Hexagonal GdCo2Al9 from first principles

The starting structure is that of CaCo2Al9 (P6/mmm), with Ca replaced by Gd.

Method
VASP relaxed the atoms and the lattice in PBE+U, with PBE PAW potentials (Al, Co, Gd), a 520 eV cutoff, Gaussian smearing of 0.1 eV, U = 6 eV on Gd f and 4×4×7 k-points along the computed cell's own vectors. The spins are collinear and spin–orbit coupling is left out, so no moment has an orbital part. An atom's moment is the part within a sphere round it, so the atoms' moments needn't add up to the cell's. In a test, a search of spin orders like the one below ended with antiparallel spins for three in four known antiferromagnets, and with parallel ones for seven in eight ferromagnets.

Computing times, on virtual CPUs of a shared server
Method | k-points | Work | Runs | Total CPU time
PBE+U (VASP) | 4×4×7 | 1 cell of 12 atoms, relaxed | 5 | 3.1 h
A total includes any relaxation, mostly from another method's geometry, and further runs for band edges, spin states, other properties or references, whose cells and meshes can differ.

The PBE+U formation energy is against the pure elements, each relaxed by the same method, and has no fitted corrections. In a test on known compounds, such values lay typically 0.05 eV per atom from measured enthalpies, and over 0.18 in one case of ten. It doesn't show whether the crystal is stable against other compounds.

Results
Net spin moment of the 12-atom cell: PBE+U gives 7.53 μB
Formation energy: PBE+U gives −0.366 eV/atom
Volume: PBE+U gives 17.05 Å³ per atom

In PBE+U the state given has parallel spins, and no gap or one of under 0.1 eV. Its spins started with sizes of 2.5 μB on Co and 7 μB on Gd. The crystal was first relaxed from a start with the spin of Gd opposed to those of the 3d metals, and two other patterns of signs were then tried at that geometry. The first state is the one given. The nearest other had antiparallel spins that cancel, and lay 26 meV per atom of Gd above it. An order that wasn't tried may lie lower. The relaxation kept the symmetry of the atoms and their starting spins. Any distortions of under 0.02 Å were then averaged out.

Structure
The crystal is hexagonal (P6/mmm). Its 12-atom cell in fractional coordinates:
a, b, c = 7.864, 7.864, 3.819 Å; α, β, γ = 90°, 90°, 120°
Al 0.5 0 0
Al 0.5 0.5 0
Al 0 0.5 0
Al 0.2103 0.4206 0.5
Al 0.7897 0.2103 0.5
Al 0.4206 0.2103 0.5
Al 0.5794 0.7897 0.5
Al 0.2103 0.7897 0.5
Al 0.7897 0.5794 0.5
Co 0.3333 0.6667 0
Co 0.6667 0.3333 0
Gd 0 0 0

Spin moments in μB, in the same order of atoms:
PBE+U: 0.00 0.00 0.00 −0.01 −0.01 −0.01 −0.01 −0.01 −0.01 0.04 0.04 7.00